Crystal record: MnCr3Al4B4 (Cm)

This crystal was built from MnGaB (Cmmm) by replacing Ga by Al, then replacing 75% of the Mn by Cr in an ordered pattern.

How was it computed?
PBEsol: plane-wave DFT (our DFT code), gave the structure
HSE06: hybrid DFT (our DFT code), relaxed for itself
PET-OMat-S: machine-learned potential, relaxed for itself

Computing times, on virtual CPUs of a shared AMD EPYC server
Method | k-points | One run
PBEsol (our DFT code) | 9×9×4 | 70 s on 1 CPU
r2SCAN (VASP) | 9×9×4 | not given
TM (VASP) | 9×9×4 | not given
HSE06 (our DFT code) | 9×9×4 | 1.7 min on 6 CPUs
PET-OMat-S | n/a | under 1 s on 1 CPU
One run is the wall time to compute the 12-atom cell from scratch, at fixed geometry with those k-points, plus any analysis of its bands, orbitals and charges, which differs between methods.

The properties listed below are for a state with no moment on Cr or Mn. The formation energy's elemental references include antiferromagnetic fcc Mn. HSE06 tends to make a metal's bands too wide and its moments too large, so a GGA is often nearer to measurement. The density of states is a broadened average over interpolated bands, and can be 20% or more from the value at the Fermi level itself.

Where are the atoms?
The crystal is monoclinic (Cm). Its primitive cell in extended XYZ format, in Å:
12
Lattice="-2.8344 -0.0038 2.8391 2.8344 0.0038 2.8391 1.4285 8.3668 0" pbc="T T T"
B 0.005 4.689 1.419
B 0.005 4.689 4.259
B 1.423 3.686 1.415
B 1.423 3.686 4.263
Cr 0.01 3.05 2.839
Cr 2.839 3.06 2.839
Cr 1.42 5.324 2.839
Mn -1.412 5.301 2.839
Al 0 7.034 1.418
Al 0 7.034 4.26
Al 1.428 1.324 1.421
Al 1.428 1.324 4.257

What is known of its stability?
At 0 K, PET-OMat-S finds it unstable against strain.

What does the calculation predict?
Property | PBEsol | HSE06 | PET-OMat-S
Formation energy (eV/atom) | −0.382 | 0.032 | −0.372
Volume per atom (Å³) | 11.22 | 11.14 | 11.50
Density of states within 0.4 eV of E_F (states/eV per atom) | 0.57 | 0.38 | n/a

It has no band gap in PBEsol. It has none in HSE06 either.